Hf2SnS4Se2 (P3m1)

The starting structure is that of HfS2 (P-3m1), with 1/3 of the S replaced by Se and 1/3 of the Hf replaced by Sn in one ordered arrangement.

Method
We optimised the atoms and lattice with plane-wave r2SCAN+D3(BJ) in VASP, keeping the symmetry. We then ran the hybrid HSE06+D3(BJ) (VASP) on the result.

Computing times, on virtual CPUs of a shared AMD EPYC server
Method | k-points | One run
r2SCAN+D3(BJ) (VASP) | 8×8×2 | 4.1 min on 1 CPU
r2SCAN+rVV10 (VASP) | 8×8×2 | 3.1 min on 16 CPUs
TASK (VASP) | 8×8×2 | 3 min on 1 CPU
r2SCANh (VASP) | 5×5×1 | 2.3 min on 8 CPUs
HSE06+D3(BJ) (VASP) | 5×5×1 | 3.8 min on 8 CPUs
HSE06+BSE (VASP) | 9×9×2 | 67 min on 16 CPUs
One run is the wall time to compute the 9-atom cell from scratch, at fixed geometry with those k-points, plus any analysis of its bands, orbitals and charges, which differs between methods. The time of a method with +BSE in its name includes its semilocal bands and screening, but not the run whose gap it borrows.

The formation energy's elemental references include the S8 molecule. Optical values are for the mean permittivity over polarisations, from direct transitions, broadened by 0.1 eV or more, and lack excitons, local fields and phonons. They have a k-mesh of their own (12×12×4), which can leave them a few per cent off. For HSE06+D3(BJ) they come from the transitions of r2SCAN+D3(BJ), all moved by the difference between the direct gaps, which can jump by a few tenths of an eV where that gap changes its k-point or its bands. The onset of absorption is not the band gap. In tests on known crystals, it was typically 23% too low in PBEsol and 8% too low in r2SCAN, but 9% too high with the hybrid HSE06.

Structure
The crystal is trigonal (P3m1). Its primitive cell in JSON:
{"lattice_angstrom": [[-1.84, 3.1869, 0.0], [-1.84, -3.1869, 0.0], [0.0, 0.0, 18.0282]], "species": ["S", "S", "S", "S", "Se", "Se", "Sn", "Hf", "Hf"], "fractional": [[0.6667, 0.3333, 0.2566], [0.3333, 0.6667, 0.4126], [0.6667, 0.3333, 0.9142], [0.3333, 0.6667, 0.7479], [0.3333, 0.6667, 0.0849], [0.6667, 0.3333, 0.5824], [0.0, 0.0, 0.9953], [0.0, 0.0, 0.3348], [0.0, 0.0, 0.6713]]}

Properties
Band gap (eV): r2SCAN+D3(BJ) gives 0.90, HSE06+D3(BJ) gives 1.30
Formation energy (eV/atom): r2SCAN+D3(BJ) gives −1.369
Volume per atom (Å³): r2SCAN+D3(BJ) gives 23.49
Onset of strong absorption (10 per μm), in eV: r2SCAN+D3(BJ) gives 2.15, HSE06+D3(BJ) gives 2.56

In r2SCAN+D3(BJ) the gap is indirect; the valence edge is mainly Se p and S p. LDA in the program GPAW disagrees on the band gap, giving 0.28 eV. Local-orbital LDA in the program PySCF disagrees on the band gap, giving 0.39 eV. Excitons were added by the Bethe-Salpeter equation (HSE06+BSE, in VASP), on r2SCAN bands moved rigidly to the gap of HSE06+D3(BJ). In tests, such excitons' binding energies lay 10 to 90% above those of published calculations. The ions are held still. In a polar crystal their screening weakens the real binding, at times severalfold if it is well under 1 eV. In HSE06+BSE, the lowest direct exciton's binding energy is 0.25 eV. The binding energy counts from the smallest direct gap, and that exciton is dark or weak.

Stability
At 0 K, the machine-learned potential SevenNet-l3i5+D3(BJ) finds no imaginary vibration in a supercell of 36 atoms.